Crystal record: NaBiZrTiO6 (Cm)

This crystal was modelled from NaBiTi2O6 (P4/mmm; itself made from SrTiO3 by substitution) by relaxing it anew from a structure of space group C2/m, then replacing 50% of the Ti by Zr in an ordered pattern.

Method
VASP relaxed the cell in PBE, with PBE PAW potentials (O, Na_pv, Ti_sv, Zr_sv, Bi_d), a 520 eV cutoff, Gaussian smearing of 0.02 eV. That geometry also served for G0W0@PBE (VASP). A copy was also relaxed with the machine-learned potential MACE-MPA-0.

Computing times, on virtual CPUs of a shared server
Method | k-points | One run
PBE (VASP) | 5×5×5 | 4.5 min on 1 CPU
LAK (VASP) | 5×5×5 | 3.6 min on 4 CPUs
HSE06 (VASP) | 3×3×3 | 7.5 min on 8 CPUs
G0W0@PBE (VASP) | 2×2×2 | 17 min on 16 CPUs
MACE-MPA-0 | n/a | under 1 s on 1 CPU
One run is the wall time to compute the 10-atom cell from scratch, at fixed geometry with those k-points, plus any analysis of its bands, orbitals and charges, which differs between methods.

The G0W0@PBE gap is rough, as its k-mesh is coarse. Spin-orbit coupling is left out of the properties listed below, though the crystal holds Bi.

Structure
Monoclinic, Cm (No. 8), with a = 11.077 Å, b = 5.632 Å, c = 5.773 Å, β = 112.9°
O 2a (0.1700, 0, 0.878), 2a (0.8282, 0, 0.166), 4b (0.3753, 0.256, 0.650), 4b (0.1294, 0.256, 0.345)
Na 2a (0.4866, 0, 0.457)
Zr 2a (0.2313, 0, 0.610)
Ti 2a (0.7701, 0, 0.402)
Bi 2a (0.0046, 0, 0.996)

Properties
Band gap (eV): PBE gives 3.13, G0W0@PBE gives 4.63
Formation energy (eV/atom): PBE gives −2.473, MACE-MPA-0 gives −2.588
Volume per atom (Å³): PBE gives 16.59, MACE-MPA-0 gives 16.98
Mean static permittivity: PBE gives 18.8

In PBE the valence edge is mainly O p; the conduction edge is mainly Ti d.

Experiment
A sample of this composition has been made, with a cell that fits Pnma (Blanchard et al., 2014).

Stability
At 0 K, PBE finds no imaginary vibration at the zone centre.